Crystal record: Li4ZrS3O (Cmc21)

Li4ZrS3O was built from Li4GeO4 (Cmcm) by replacing 75% of the O by S in an ordered pattern, then replacing Ge by Zr.

Method
Structure relaxed by PBE in the program VASP. Relaxed separately: the machine-learned potential SevenNet-l3i5.

Computing times, on virtual CPUs of a shared server
Method | k-points | One run
PBE (VASP) | 3×3×3 | 4.1 min on 1 CPU
SevenNet-l3i5 | n/a | under 1 s on 1 CPU
One run is the wall time to compute the 18-atom cell from scratch, at fixed geometry with those k-points, plus any analysis of its bands, orbitals and charges, which differs between methods.

The formation energy's elemental references include the S8 molecule.

Structure
The crystal is orthorhombic (Cmc21). Its primitive cell in fractional coordinates:
a, b, c = 6.581, 6.581, 7.411 Å; α, β, γ = 90°, 90°, 84.07°
Li 0.3956 0.8748 0.2789
Li 0.6044 0.1252 0.7789
Li 0.835 0.8857 0.9999
Li 0.165 0.1143 0.4999
Li 0.1143 0.165 0.9999
Li 0.8857 0.835 0.4999
Li 0.8748 0.3956 0.7789
Li 0.1252 0.6044 0.2789
S 0.6836 0.7345 0.7435
S 0.3164 0.2655 0.2435
S 0.1946 0.8054 0.0003
S 0.8054 0.1946 0.5003
S 0.2655 0.3164 0.7435
S 0.7345 0.6836 0.2435
O 0.2023 0.7977 0.4922
O 0.7977 0.2023 0.9922
Zr 0.6734 0.3266 0.2129
Zr 0.3266 0.6734 0.7129

Zr has 1 O at 1.97 and 3 S at 2.43 Å.

Properties
Property | PBE | SevenNet-l3i5
Band gap (eV) | 2.64 | n/a
Formation energy (eV/atom) | −1.620 | −1.602
Volume per atom (Å³) | 17.73 | 17.96
Bulk modulus (GPa) | n/a | 40
Harmonic-mean hole mass (m_e) | 1.22 | n/a

In PBE the gap is nearly direct; the valence edge is mainly S p; the conduction edge is mainly Zr d.

Stability
At 0 K, SevenNet-l3i5 finds no imaginary vibration in a supercell of 72 atoms.